BaSrIn4P4 (P-3m1)

This crystal was built from BaSrIn4As4 (P-3m1; itself made from SrIn2As2 by substitution) by replacing As by P.

PBE: plane-wave DFT (VASP), gave the structure
PET-OMat-S: machine-learned potential, relaxed for itself

Computing times, on virtual CPUs of a shared server
Method | k-points | One run
PBE (VASP) | 7×7×2 | 3.4 min on 2 CPUs
PET-OMat-S | n/a | under 1 s on 1 CPU
One run is the wall time to compute the 10-atom cell from scratch, at fixed geometry with those k-points, plus any analysis of its bands, orbitals and charges, which differs between methods.

The formation energy's elemental references include orthorhombic P.

Property | PBE | PET-OMat-S
Formation energy (eV/atom) | −0.596 | −0.598
Volume per atom (Å³) | 27.89 | 27.80
Bulk modulus (GPa) | n/a | 48

It has no band gap in PBE.

At 0 K, PET-OMat-S finds no imaginary vibration in a supercell of 40 atoms.

data_BaSrIn4P4
_symmetry_space_group_name_H-M 'P-3m1'
_symmetry_Int_Tables_number 164
_cell_length_a 4.197
_cell_length_b 4.197
_cell_length_c 18.287
_cell_angle_alpha 90
_cell_angle_beta 90
_cell_angle_gamma 120
loop_
_atom_site_label
_atom_site_fract_x
_atom_site_fract_y
_atom_site_fract_z
P1 0.6667 0.3333 0.3831
P2 0.6667 0.3333 0.1061
Sr1 0 0 0
In1 0.3333 0.6667 0.168
In2 0.3333 0.6667 0.3224
Ba1 0 0 0.5

Sr has 6 P at 3.10 Å.